Crystal record: Sc4InGa2AlN8 (Cm)

Sc4InGa2AlN8 was derived from Sc4In3AlN8 (Cm; itself made from ScN by substitution) by replacing 66.7% of the In by Ga in an ordered pattern.

How was it computed?
We optimised the atoms and lattice with plane-wave PBEsol in VASP, keeping the symmetry. For comparison we relaxed it with the machine-learned potential PET-MAD-S 1.6+D3(BJ).

Computing times, on virtual CPUs of a shared server
Method | k-points | One run
PBEsol (VASP) | 8×5×8 | 3.1 min on 8 CPUs
r2SCAN+rVV10 (VASP) | 8×5×8 | 5.5 min on 12 CPUs
PET-MAD-S 1.6+D3(BJ) | n/a | under 1 s on 1 CPU
One run is the wall time to compute the 16-atom cell from scratch, at fixed geometry with those k-points, plus any analysis of its bands, orbitals and charges, which differs between methods.

Where are the atoms?
The crystal is monoclinic (Cm). Its primitive cell in POSCAR format:
Sc4InGa2AlN8
1.0
0 3.1132 0
-0.4741 0 5.3965
10.0969 -1.5566 -0.0084
N Al Sc Ga In
8 1 4 2 1
Direct
0.9326 0.2732 0.8653
0.3189 0.4365 0.6377
0.6886 0.5636 0.3771
0.0612 0.7002 0.1224
0.432 0.8172 0.864
0.8165 0.9443 0.6329
0.1893 0.0666 0.3787
0.5608 0.1797 0.1215
0.3767 0.1212 0.7534
0.7542 0.2527 0.5084
0.1241 0.3757 0.2482
0.2533 0.7541 0.5066
0.6241 0.8779 0.2482
0.9998 0.0018 0.9996
0.8725 0.6371 0.745
0.4954 0.498 0.9908

What does the calculation predict?
Property | Method and value
Band gap (eV) | PBEsol gives 0.82
Formation energy (eV/atom) | PBEsol gives −1.194, PET-MAD-S 1.6+D3(BJ) gives −1.377
Volume per atom (Å³) | PBEsol gives 10.60, PET-MAD-S 1.6+D3(BJ) gives 10.47
Bulk modulus (GPa) | PET-MAD-S 1.6+D3(BJ) gives 213

In PBEsol the gap is indirect; the valence edge is mainly N p; the conduction edge is mainly Sc d. r2SCAN+rVV10 in the program VASP disagrees on the band gap, giving 1.28 eV.

What is known of its stability?
At 0 K, PET-MAD-S 1.6+D3(BJ) finds no imaginary vibration in a supercell of 64 atoms. Its PBEsol energy of mixing from Sc4In3AlN8 and Sc4Ga3AlN8 in the Cm structure is +5 meV/atom.